Relaxed structures: CrMnFeGa

One point defect at a time was put into CrMnFeGa: Cr vacancy; Cr-on-Mn antisite; H interstitial. The perfect cell has 32 atoms. Its lattice was held, and the atoms relaxed.

CrMnFeGa (F-43m), relaxed in PBEsol:
{"group": "F-43m", "cell": {"a": 5.618}, "sites": [["Cr", "4a", 0, 0, 0], ["Fe", "4c", 0.25, 0.25, 0.25], ["Ga", "4b", 0, 0, 0.5], ["Mn", "4d", 0.25, 0.25, 0.75]]}

CrMnFeGa (F-43m), relaxed in r2SCAN:
{"group": "F-43m", "cell": {"a": 5.636}, "sites": [["Cr", "4a", 0, 0, 0], ["Fe", "4c", 0.25, 0.25, 0.25], ["Ga", "4b", 0, 0, 0.5], ["Mn", "4d", 0.25, 0.25, 0.75]]}

A neutral Cr vacancy in CrMnFeGa (F-43m), 32-atom cell, spin-polarized, relaxed in PBEsol (doubtful):
{"group": "F-43m", "cell": {"a": 11.236}, "sites": [["Cr", "4b", 0, 0, 0.5], ["Cr", "24g", 0.0033, 0.25, 0.75], ["Fe", "16e", 0.125, 0.125, 0.375], ["Fe", "16e", 0.1264, 0.1264, 0.8736], ["Ga", "4c", 0.25, 0.25, 0.25], ["Ga", "4d", 0.25, 0.25, 0.75], ["Ga", "24f", 0, 0, 0.2496], ["Mn", "16e", 0.1226, 0.1226, 0.1226], ["Mn", "16e", 0.1245, 0.1245, 0.6245]]}

A neutral Cr-on-Mn antisite in CrMnFeGa (F-43m), 32-atom cell, spin-polarized, relaxed in PBEsol:
{"group": "F-43m", "cell": {"a": 11.236}, "sites": [["Cr", "4d", 0.25, 0.25, 0.75], ["Cr", "16e", 0.1253, 0.1253, 0.6253], ["Cr", "16e", 0.1254, 0.1254, 0.1254], ["Fe", "4a", 0, 0, 0], ["Fe", "4b", 0, 0, 0.5], ["Fe", "24g", 0.0003, 0.25, 0.25], ["Ga", "16e", 0.1241, 0.1241, 0.8759], ["Ga", "16e", 0.1247, 0.1247, 0.3753], ["Mn", "4c", 0.25, 0.25, 0.25], ["Mn", "24f", 0, 0, 0.2498]]}

A neutral Cr-on-Mn antisite in CrMnFeGa (F-43m), 32-atom cell, spin-polarized, relaxed in r2SCAN (doubtful):
{"group": "F-43m", "cell": {"a": 11.272}, "sites": [["Cr", "4d", 0.25, 0.25, 0.75], ["Cr", "16e", 0.1265, 0.1265, 0.6265], ["Cr", "16e", 0.1287, 0.1287, 0.1287], ["Fe", "4a", 0, 0, 0], ["Fe", "4b", 0, 0, 0.5], ["Fe", "24g", 0.0047, 0.25, 0.75], ["Ga", "16e", 0.1224, 0.1224, 0.8776], ["Ga", "16e", 0.1248, 0.1248, 0.3752], ["Mn", "4c", 0.25, 0.25, 0.25], ["Mn", "24f", 0, 0, 0.2505]]}

A neutral H interstitial in CrMnFeGa (F-43m), 32-atom cell, relaxed in PBEsol:
33
Lattice="0 5.6179 5.6179 5.6179 0 5.6179 5.6179 5.6179 0" pbc="T T T"
Cr 2.805 2.816 0.014
Fe 1.413 1.411 1.409
Fe 4.231 4.228 1.394
Cr 2.808 0.008 2.806
Ga 2.914 2.781 2.805
H 1.223 3.571 2.836
Cr 2.83 5.636 2.808
Ga 5.636 5.608 2.809
Fe 4.241 1.395 4.23
Mn 4.227 4.227 4.224
Fe 7.03 4.215 4.218
Fe 4.211 7.015 4.215
Mn 7.033 7.032 4.207
Fe 1.419 4.229 4.25
Cr 2.803 2.813 5.599
Ga 5.627 2.81 5.621
Cr 0.018 5.614 5.609
Ga 2.815 5.622 5.631
Cr 5.638 5.616 5.618
Ga 8.433 5.622 5.605
Ga 5.627 8.43 5.613
Fe 4.22 4.212 7.021
Mn 7.04 4.22 7.001
Mn 4.242 7.011 7.004
Fe 7.037 7.024 7.017
Mn 9.827 7.016 7.024
Mn 7.032 9.833 7.02
Ga 5.625 5.627 8.427
Cr 11.029 8.311 8.413
Cr 5.632 8.42 8.421
Ga 8.406 8.437 8.427
Mn 7.037 7.025 9.836
Mn 9.832 9.831 9.832

A neutral H interstitial in CrMnFeGa (F-43m), 32-atom cell, relaxed in r2SCAN:
33
Lattice="0 5.6359 5.6359 5.6359 0 5.6359 5.6359 5.6359 0" pbc="T T T"
Cr 2.815 2.82 0.011
Fe 1.413 1.408 1.408
Fe 4.238 4.232 1.402
Ga 2.903 2.784 2.814
H 1.232 3.667 2.845
Ga 5.652 5.619 2.817
Cr 2.845 5.657 2.815
Fe 4.248 1.401 4.239
Mn 4.235 4.232 4.232
Fe 7.053 4.226 4.231
Fe 4.228 7.038 4.22
Mn 7.05 7.046 4.224
Fe 1.423 4.244 4.275
Cr 2.816 2.819 5.623
Ga 5.642 2.815 5.635
Cr 0.01 5.63 5.629
Ga 2.83 5.639 5.647
Cr 5.649 5.63 5.64
Ga 8.465 5.64 5.622
Ga 5.643 8.453 5.635
Fe 4.233 4.219 7.045
Mn 7.06 4.237 7.01
Mn 4.249 7.035 7.029
Fe 7.058 7.042 7.04
Mn 7.054 9.862 7.042
Mn 9.863 7.038 7.052
Cr 11.112 8.345 8.446
Cr 2.818 5.636 8.451
Ga 5.637 5.648 8.453
Cr 5.653 8.45 8.451
Ga 8.436 8.46 8.453
Mn 7.058 7.042 9.865
Mn 9.866 9.856 9.862
